Relaxed structures: BAlAsSb

In BAlAsSb, every Sb atom was replaced by N or Bi. Each began in the structure of BAlAsSb, and the atoms and the lattice relaxed within its symmetry.

BAlAsBi (R3m), held on the lattice of BAlAsSb, relaxed in PBEsol (VASP):
{"group": "R3m", "cell": {"a": 3.844, "c": 19.314}, "sites": [["Al", "3a", 0, 0, 0.9939], ["As", "3a", 0, 0, 0.6144], ["B", "3a", 0, 0, 0.5082], ["Bi", "3a", 0, 0, 0.1335]]}
